Relaxed structures: Hf2TiC3

Films of Hf2TiC3 with (010) faces were cut to different thicknesses. Each has the bulk's composition, and bare surfaces. The in-plane lattice was held at the bulk's, and all atoms relaxed.

The (010) surface of Hf2TiC3 (Cmmm), 6.8 Å film, relaxed in PBEsol:
12
Lattice="4.5164 0 0 0 4.5207 0 0 0 17.6143" pbc="T T F"
C 2.258 0 6.533
C 0 2.26 6.532
Hf 0 0 6.573
Ti 2.258 2.26 6.685
C 0 0 8.807
Hf 2.258 0 8.807
Hf 0 2.26 8.807
C 2.258 2.26 8.807
Ti 2.258 2.26 10.93
Hf 0 0 11.042
C 2.258 0 11.082
C 0 2.26 11.082

The (010) surface of Hf2TiC3 (Cmmm), 13.5 Å film, relaxed in PBEsol:
24
Lattice="4.5164 0 0 0 4.5207 0 0 0 24.3852" pbc="T T F"
C 2.258 0 6.531
C 0 2.26 6.521
Hf 0 0 6.56
Ti 2.258 2.26 6.7
C 0 0 8.785
Hf 2.258 0 8.835
Hf 0 2.26 8.823
C 2.258 2.26 8.796
Hf 0 0 11.082
C 2.258 0 11.11
C 0 2.26 11.058
Ti 2.258 2.26 11.099
C 0 0 13.327
Ti 2.258 0 13.286
Hf 0 2.26 13.304
C 2.258 2.26 13.275
Hf 0 0 15.562
C 2.258 0 15.589
C 0 2.26 15.6
Hf 2.258 2.26 15.55
Ti 2.258 0 17.686
Hf 0 2.26 17.825
C 0 0 17.864
C 2.258 2.26 17.854

The (010) surface of Hf2TiC3 (Cmmm), 20.3 Å film, relaxed in PBEsol:
36
Lattice="4.5164 0 0 0 4.5207 0 0 0 31.1561" pbc="T T F"
C 2.258 0 6.535
C 0 2.26 6.522
Hf 0 0 6.558
Ti 2.258 2.26 6.698
C 0 0 8.784
Hf 2.258 0 8.836
Hf 0 2.26 8.823
C 2.258 2.26 8.792
Hf 0 0 11.083
C 2.258 0 11.109
C 0 2.26 11.059
Ti 2.258 2.26 11.105
C 0 0 13.317
Ti 2.258 0 13.306
Hf 0 2.26 13.305
C 2.258 2.26 13.268
Hf 0 0 15.578
C 2.258 0 15.578
C 0 2.26 15.578
Hf 2.258 2.26 15.578
C 0 0 17.839
Ti 2.258 0 17.85
Hf 0 2.26 17.851
C 2.258 2.26 17.888
C 2.258 0 20.047
Hf 0 0 20.073
C 0 2.26 20.097
Ti 2.258 2.26 20.051
Hf 2.258 0 22.321
Hf 0 2.26 22.333
C 0 0 22.372
C 2.258 2.26 22.364
Ti 2.258 2.26 24.458
Hf 0 0 24.598
C 2.258 0 24.621
C 0 2.26 24.634
